CuGa3Ge (P3121)

CuGa3Ge was built from RhGe4 (P3121) by replacing Rh by Ru, then replacing Ru by Cu, then replacing 75% of the Ge by Ga in an ordered pattern.

Method
The geometry is from r2SCAN (our DFT code, 500 eV cutoff) under symmetry constraints. Values from PBEsol (our DFT code) and the machine-learned potential PET-OMat-S follow a separate relaxation.

Computing times, on virtual CPUs of a shared AMD EPYC server
Method | k-points | One run
r2SCAN (our DFT code) | 6×6×4 | 2 min on 1 CPU
r2SCAN (VASP) | 6×6×4 | not given
PBEsol (our DFT code) | 6×6×4 | 76 s on 1 CPU
HSE06 (our DFT code) | 6×6×4 | 3 min on 8 CPUs
PET-OMat-S | n/a | under 1 s on 1 CPU
One run is the wall time to compute the 15-atom cell from scratch, at fixed geometry with those k-points, plus any analysis of its bands, orbitals and charges, which differs between methods.

The density of states is a broadened average over interpolated bands, and can be 20% or more from the value at the Fermi level itself.

Structure
{"space_group": "P3121 (No. 152)", "abc_angstrom": [6.038, 6.038, 8.023], "angles": [90, 90, 120], "sites": [["Ga", "3b", 0, 0.0724, 0.1667], ["Ge", "3b", 0, 0.5764, 0.1667], ["Ga", "6c", 0.4896, 0.2368, 0.0649], ["Cu", "3a", 0.304, 0, 0.3333]]}

Properties
Property | Method and value
Formation energy (eV/atom) | r2SCAN gives 0.054, PBEsol gives −0.016, PET-OMat-S gives 0.016
Volume per atom (Å³) | r2SCAN gives 16.89, PBEsol gives 16.58, PET-OMat-S gives 17.60
Bulk modulus (GPa) | PET-OMat-S gives 61
Density of states within 0.4 eV of E_F (states/eV per atom) | r2SCAN gives 0.30, PBEsol gives 0.33

It has no band gap in r2SCAN. It has none in HSE06 either.

Stability
At 0 K, PET-OMat-S finds no imaginary vibration in a supercell of 60 atoms. In r2SCAN it is unstable against its elements.